Computed properties of Ti2Ru2CN (Imm2)

The starting structure is that of Ti2N (I4_1/amd), with 1/2 of the Ti replaced by Ru and 1/2 of the N replaced by C in one ordered arrangement.

How was it computed?
We optimised the atoms and lattice with plane-wave r2SCAN in our DFT code, keeping the symmetry. For comparison we relaxed it with PBEsol (our DFT code).

Computing times, on virtual CPUs of a shared AMD EPYC server
Method | k-points | One run
r2SCAN (our DFT code) | 13×13×13 | 3.1 min on 1 CPU
PBEsol (our DFT code) | 13×13×13 | 2.4 min on 1 CPU
mBEEF (VASP) | 13×13×13 | not given
r2SCAN+SOC (our DFT code) | 13×13×13 | 3.2 min on 2 CPUs
HSE06 (our DFT code) | 11×11×11 | 44 s on 12 CPUs
HSE12s+SOC (our DFT code) | 11×11×11 | 6.2 min on 16 CPUs
One run is the wall time to compute the 6-atom cell from scratch, at fixed geometry with those k-points, plus any analysis of its bands, orbitals and charges, which differs between methods.

The formation energy's elemental references include diamond-cubic C. The plasma energy is the unscreened one, from the bands' slopes on the Fermi surface, which was sampled on a fine grid of its own, and not on the k-mesh. It is not the plasmon's energy, which is shifted by transitions between bands. Among metals that have been measured, Drude fits to optical data mostly come within 10% of such values for simple and noble metals. They are up to about 40% lower for transition metals and their compounds, and lower still for strongly correlated ones. The mean over directions is a root mean square. The product ρλ of resistivity and mean free path follows from the Fermi surface alone, which was sampled on a fine grid of its own, and not on the k-mesh. It assumes one mean free path λ for all electrons, and gives neither ρ nor λ by itself. The smaller it is, the less resistivity a thin film's or wire's surfaces add. As a guide to real films it is rough: among metals that have been measured, fits to resistivity against thickness match it for some, and are larger for most, at times tenfold. The mean over directions is a harmonic one.

Where are the atoms?
The crystal is orthorhombic (Imm2). Its primitive cell in extended XYZ format, in Å:
6
Lattice="-2.0645 2.115 4.0593 2.0645 -2.115 4.0593 2.0645 2.115 -4.0593" pbc="T T T"
C 2.064 0 2.091
N 0 0 8.087
Ti 2.064 0 0.022
Ti 0 0 6.09
Ru 0 2.115 0.014
Ru 0 0 1.963

What does the calculation predict?
Property | Method and value
Formation energy (eV/atom) | r2SCAN gives −0.562, PBEsol gives −0.547
Volume per atom (Å³) | r2SCAN gives 11.82, PBEsol gives 11.60
Drude plasma energy (mean over directions), in eV | r2SCAN gives 3.75, PBEsol gives 3.80
Resistivity times mean free path, ρλ (mean over directions), in 10⁻¹⁶ Ω m² | r2SCAN gives 11.7, PBEsol gives 11.3

It has no band gap in r2SCAN, and the states at the Fermi level are mainly Ru d and Ti d. It has none in HSE06 or HSE12s+SOC either.

What is known of its stability?
At 0 K, PBEsol finds no imaginary vibration in a supercell of 384 atoms.